Computed properties of Li6TaNb4VCo6Al6 (P1)

This crystal was modelled from LiTaCoAl (F-43m) by replacing 66.7% of the Ta by Nb in an ordered pattern, then rearranging the Al and Ta atoms into a pattern of space group Cc, then replacing 50% of the Ta by V in an ordered pattern.

Method
r2SCAN: meta-GGA DFT, gave the structure
HSE06: hybrid DFT, relaxed for itself

Computing times, on virtual CPUs of a shared AMD EPYC server
Method | k-points | One run
r2SCAN | 3×3×3 | 2.1 min on 1 CPU
r2SCAN+rVV10 | 3×3×3 | 89 s on 4 CPUs
CAM-B3LYP | 2×2×2 | 3.3 min on 1 CPU
HSE06 | 2×2×2 | 2.4 min on 1 CPU
One run is the wall time to compute the 24-atom cell from scratch, at fixed geometry with those k-points, plus any analysis of its bands, orbitals and charges, which differs between methods. Semilocal runs correct the energies, forces and stresses of CAM-B3LYP and HSE06 for a coarse k-mesh, and a single run's time leaves them out.

The properties listed below are for a state with no moment on Co. The HSE06 k-mesh is coarse, which can put its gap about 0.05 eV off.

Properties
Band gap (eV): r2SCAN gives 0.20, HSE06 gives 0.59
Formation energy (eV/atom): r2SCAN gives −0.147, HSE06 gives −0.062
Volume per atom (Å³): r2SCAN gives 13.18, HSE06 gives 12.99
Bulk modulus (GPa): r2SCAN gives 138

CAM-B3LYP typically makes a semiconductor's gap 2.5 eV too wide. The hybrid CAM-B3LYP in a DFT program disagrees on the band gap, giving 2.96 eV.

Stability
At 0 K, PBEsol in a DFT program finds no imaginary vibration at the zone centre.

Structure
The crystal is triclinic (P1). Its primitive cell in extended XYZ format, in Å:
24
Lattice="-2.9453 -5.9833 -2.9521 -2.9809 6.0115 -2.9725 5.9407 -3.0114 -2.9628" pbc="T T T"
Li -0.04 -2.916 -8.822
Li 2.882 -2.941 -5.858
Li 0.008 3.01 -3.059
Li 0.105 -2.972 -2.995
Li 0.035 -0.034 -5.966
Li 2.982 -0.074 -2.961
Al 1.491 -1.496 -7.398
Al 1.502 -1.496 -1.477
Al 1.47 1.497 -4.437
Al 1.51 -4.509 -4.455
Al 1.505 -1.485 -4.446
Al -1.479 -1.483 -7.418
V 4.404 -1.518 -4.418
Ta -1.457 -1.491 -4.473
Co -2.848 2.945 -2.904
Co -2.921 -2.969 -3.143
Co -0.205 0.081 -2.871
Co -2.923 -0.013 -5.83
Co 3.08 -2.998 -3.062
Co -0.054 -3.013 -5.847
Nb 4.481 -4.519 -4.401
Nb 1.459 -4.465 -7.433
Nb -1.504 1.551 -4.476
Nb -1.445 -4.515 -4.435